Relaxed structures: Nb5BGe3

The amount of Sb in Nb5BGe3 was varied, by putting it in place of one Ge atom in cells of 36 and 18 atoms. In each cell the atoms and the lattice relaxed.

Nb5BGe3 (P63/mcm), relaxed in r2SCAN:
{"group": "P6_3/mcm", "cell": {"a": 7.739, "c": 5.333}, "sites": [["B", "2b", 0, 0, 0], ["Ge", "6g", 0, 0.4006, 0.75], ["Nb", "4d", "1/3", "2/3", 0], ["Nb", "6g", 0, 0.2441, 0.25]]}

Nb5BGe3 (P63/mcm), relaxed in PBEsol:
{"group": "P6_3/mcm", "cell": {"a": 7.69, "c": 5.294}, "sites": [["B", "2b", 0, 0, 0], ["Ge", "6g", 0, 0.4001, 0.75], ["Nb", "4d", "1/3", "2/3", 0], ["Nb", "6g", 0, 0.2445, 0.25]]}

Nb5BGe3 (P63/mcm), relaxed in r2SCAN+D3(BJ)-ATM+SOC:
{"group": "P6_3/mcm", "cell": {"a": 7.715, "c": 5.316}, "sites": [["B", "2b", 0, 0, 0], ["Ge", "6g", 0, 0.4004, 0.75], ["Nb", "4d", "1/3", "2/3", 0], ["Nb", "6g", 0, 0.2444, 0.25]]}

Nb5BGe3 (P63/mcm), relaxed in HSE06:
{"group": "P6_3/mcm", "cell": {"a": 7.711, "c": 5.303}, "sites": [["B", "2b", 0, 0, 0], ["Ge", "6g", 0, 0.4009, 0.75], ["Nb", "4d", "1/3", "2/3", 0], ["Nb", "6g", 0, 0.2442, 0.25]]}

Sb substituting for Ge in Nb5BGe3 (P63/mcm), 8.33% Sb, relaxed in r2SCAN:
{"group": "Amm2", "cell": {"a": 10.708, "b": 13.442, "c": 7.781}, "sites": [["B", "4c", 0.1276, 0, 0.9991], ["B", "4c", 0.3771, 0, 0.0009], ["Ge", "2b", 0.5, 0, 0.599], ["Ge", "4c", 0.2523, 0, 0.3998], ["Ge", "4d", 0, 0.2005, 0.2023], ["Ge", "4e", 0.5, 0.2003, 0.2002], ["Ge", "8f", 0.2516, 0.1997, 0.7987], ["Nb", "2a", 0, 0, 0.2355], ["Nb", "2b", 0.5, 0, 0.2443], ["Nb", "4c", 0.2542, 0, 0.7579], ["Nb", "4d", 0, 0.1239, 0.8856], ["Nb", "4e", 0.5, 0.1226, 0.8777], ["Nb", "8f", 0.1273, 0.1705, 0.4982], ["Nb", "8f", 0.2516, 0.1218, 0.1223], ["Nb", "8f", 0.3756, 0.1671, 0.4994], ["Sb", "2a", 0, 0, 0.6001]]}

Sb substituting for Ge in Nb5BGe3 (P63/mcm), 8.33% Sb, relaxed in PBEsol:
{"group": "Amm2", "cell": {"a": 10.627, "b": 13.36, "c": 7.732}, "sites": [["B", "4c", 0.1276, 0, 0.9989], ["B", "4c", 0.3769, 0, 0.001], ["Ge", "2b", 0.5, 0, 0.5996], ["Ge", "4c", 0.2522, 0, 0.3992], ["Ge", "4d", 0, 0.2003, 0.2022], ["Ge", "4e", 0.5, 0.2, 0.1999], ["Ge", "8f", 0.2516, 0.1995, 0.799], ["Nb", "2a", 0, 0, 0.2363], ["Nb", "2b", 0.5, 0, 0.2447], ["Nb", "4c", 0.2541, 0, 0.7571], ["Nb", "4d", 0, 0.1241, 0.8853], ["Nb", "4e", 0.5, 0.1227, 0.8776], ["Nb", "8f", 0.1272, 0.1704, 0.4982], ["Nb", "8f", 0.2513, 0.1221, 0.1225], ["Nb", "8f", 0.3757, 0.1671, 0.4994], ["Sb", "2a", 0, 0, 0.6007]]}

Sb substituting for Ge in Nb5BGe3 (P63/mcm), 8.33% Sb, relaxed in r2SCAN+D3(BJ)-ATM+SOC:
{"group": "Amm2", "cell": {"a": 10.672, "b": 13.402, "c": 7.757}, "sites": [["B", "4c", 0.123, 0, 0.001], ["B", "4c", 0.3724, 0, 0.999], ["Ge", "2a", 0, 0, 0.5992], ["Ge", "4c", 0.2478, 0, 0.3997], ["Ge", "4d", 0, 0.2002, 0.2001], ["Ge", "4e", 0.5, 0.2004, 0.2022], ["Ge", "8f", 0.2484, 0.1996, 0.7987], ["Nb", "2a", 0, 0, 0.2446], ["Nb", "2b", 0.5, 0, 0.236], ["Nb", "4c", 0.2458, 0, 0.7575], ["Nb", "4d", 0, 0.1227, 0.8776], ["Nb", "4e", 0.5, 0.1241, 0.8853], ["Nb", "8f", 0.1244, 0.1671, 0.4994], ["Nb", "8f", 0.2485, 0.122, 0.1224], ["Nb", "8f", 0.3727, 0.1705, 0.4982], ["Sb", "2b", 0.5, 0, 0.6003]]}

Sb substituting for Ge in Nb5BGe3 (P63/mcm), 8.33% Sb, relaxed in HSE06:
{"group": "Amm2", "cell": {"a": 10.646, "b": 13.392, "c": 7.753}, "sites": [["B", "4c", 0.1274, 0, 0.9992], ["B", "4c", 0.3771, 0, 0.0009], ["Ge", "2b", 0.5, 0, 0.5985], ["Ge", "4c", 0.2523, 0, 0.4002], ["Ge", "4d", 0, 0.2006, 0.2023], ["Ge", "4e", 0.5, 0.2005, 0.2005], ["Ge", "8f", 0.2514, 0.1998, 0.7985], ["Nb", "2a", 0, 0, 0.2362], ["Nb", "2b", 0.5, 0, 0.2443], ["Nb", "4c", 0.2541, 0, 0.7579], ["Nb", "4d", 0, 0.124, 0.8851], ["Nb", "4e", 0.5, 0.1226, 0.8778], ["Nb", "8f", 0.1273, 0.1704, 0.4981], ["Nb", "8f", 0.2514, 0.1219, 0.1224], ["Nb", "8f", 0.3754, 0.1672, 0.4994], ["Sb", "2a", 0, 0, 0.6]]}

Sb substituting for Ge in Nb5BGe3 (P63/mcm), 16.7% Sb, relaxed in r2SCAN:
18
Lattice="0 0 -5.3727 -3.9133 -6.7395 0 -7.8265 0 0" pbc="T T T"
Nb -4.811 -5.063 -4.03
Ge -10.158 -4.036 -4.03
Ge -6.245 -2.703 -4.03
Nb -8.725 -1.676 -4.03
Nb -5.981 0 -4.03
Sb -3.133 0 -4.03
Nb -7.847 -4.435 -2.668
Nb -3.934 -2.304 -2.668
B -7.826 0 -2.678
Nb -10.778 -5.099 -1.343
Ge -5.497 -4.057 -1.343
Ge -1.584 -2.683 -1.343
Nb -6.865 -1.641 -1.343
Ge -4.705 0 -1.343
Nb -1.876 0 -1.343
Nb -7.847 -4.435 -0.018
Nb -3.934 -2.304 -0.018
B -7.826 0 -0.009

Sb substituting for Ge in Nb5BGe3 (P63/mcm), 16.7% Sb, relaxed in PBEsol:
18
Lattice="0 0 -5.3307 -3.8881 -6.6988 0 -7.7763 0 0" pbc="T T T"
Nb -4.782 -5.031 -3.998
Ge -10.094 -4.014 -3.998
Ge -6.206 -2.685 -3.998
Nb -8.67 -1.667 -3.998
Nb -5.936 0 -3.998
Sb -3.108 0 -3.998
B 0 0 -2.655
Nb -7.796 -4.411 -2.649
Nb -3.908 -2.288 -2.649
Nb -10.708 -5.064 -1.333
Ge -5.459 -4.034 -1.333
Ge -1.571 -2.665 -1.333
Nb -6.82 -1.635 -1.333
Ge -4.679 0 -1.333
Nb -1.873 0 -1.333
Nb -7.796 -4.411 -0.017
Nb -3.908 -2.288 -0.017
B 0 0 -0.01

Sb substituting for Ge in Nb5BGe3 (P63/mcm), 16.7% Sb, relaxed in r2SCAN+D3(BJ)-ATM+SOC:
18
Lattice="0 0 -5.3546 -3.9006 -6.7192 0 -7.8012 0 0" pbc="T T T"
Nb -4.797 -5.045 -4.016
Ge -10.126 -4.025 -4.016
Ge -6.225 -2.694 -4.016
Nb -8.698 -1.674 -4.016
Nb -5.957 0 -4.016
Sb -3.122 0 -4.016
Nb -7.822 -4.423 -2.66
Nb -3.921 -2.296 -2.66
B 0.001 0 -2.669
Nb -10.743 -5.081 -1.339
Ge -5.479 -4.045 -1.339
Ge -1.578 -2.674 -1.339
Nb -6.842 -1.639 -1.339
Ge -4.69 0 -1.339
Nb -1.874 0 -1.339
Nb -7.822 -4.423 -0.017
Nb -3.921 -2.296 -0.017
B 0.001 0 -0.008

Sb substituting for Ge in Nb5BGe3 (P63/mcm), 16.7% Sb, relaxed in HSE06:
18
Lattice="0 0 -5.3419 -3.8981 -6.7122 0 -7.7962 0 0" pbc="T T T"
Nb -4.796 -5.042 -4.006
Ge -10.118 -4.017 -4.006
Ge -6.22 -2.695 -4.006
Nb -8.694 -1.67 -4.006
Nb -5.953 0 -4.006
Sb -3.123 0 -4.006
Nb -7.817 -4.419 -2.652
Nb -3.919 -2.293 -2.652
B -7.795 0 -2.665
Nb -10.735 -5.078 -1.335
Ge -5.477 -4.038 -1.335
Ge -1.579 -2.674 -1.335
Nb -6.837 -1.634 -1.335
Ge -4.684 0 -1.335
Nb -1.869 0 -1.335
Nb -7.817 -4.419 -0.019
Nb -3.919 -2.293 -0.019
B -7.795 0 -0.006
